Crystal record: Nb2GeSe (Imm2)

The starting structure is that of NbP (I4_1md), with P replaced by equal parts of Ge and Se in one ordered arrangement.

Structure relaxed by PBE in the program Quantum ESPRESSO. Relaxed separately: the machine-learned potential PET-MAD-S 1.6.

Computing times, on virtual CPUs of a shared server
Method | k-points | One run
PBE (Quantum ESPRESSO) | 12×12×12 | 1.8 min on 6 CPUs
PET-MAD-S 1.6 | n/a | under 1 s on 1 CPU
One run is the wall time to compute the 4-atom cell from scratch, at fixed geometry with those k-points, plus any analysis of its bands, orbitals and charges, which differs between methods.

The density of states is a broadened average over interpolated bands, and can be 20% or more from the value at the Fermi level itself. The orbitals' densities at the program's own Fermi level add up to more than the PBE density of states. Two such values in three are over 10% too low, and some by half. The Fermi velocity is from interpolated bands, which at times puts it 10 to 20% too low.

{"space_group": "Imm2 (No. 44)", "abc_angstrom": [3.434, 3.556, 11.698], "angles": [90, 90, 90], "sites": [["Ge", "2b", 0.5, 0, 0.1682], ["Se", "2a", 0, 0, 0.9178], ["Nb", "2a", 0, 0, 0.5014], ["Nb", "2b", 0, 0.5, 0.2473]]}

At 0 K, PET-MAD-S 1.6 finds no imaginary vibration in a supercell of 16 atoms.

Property | PBE | PET-MAD-S 1.6
Formation energy (eV/atom) | −0.516 | −0.605
Volume per atom (Å³) | 17.85 | 17.66
Bulk modulus (GPa) | n/a | 151
Density of states at E_F (states/eV per atom) | 0.20 | n/a
Mean Fermi velocity (10⁵ m/s) | 2.8 | n/a

It has no band gap in PBE, and the states at the Fermi level are mainly Nb d.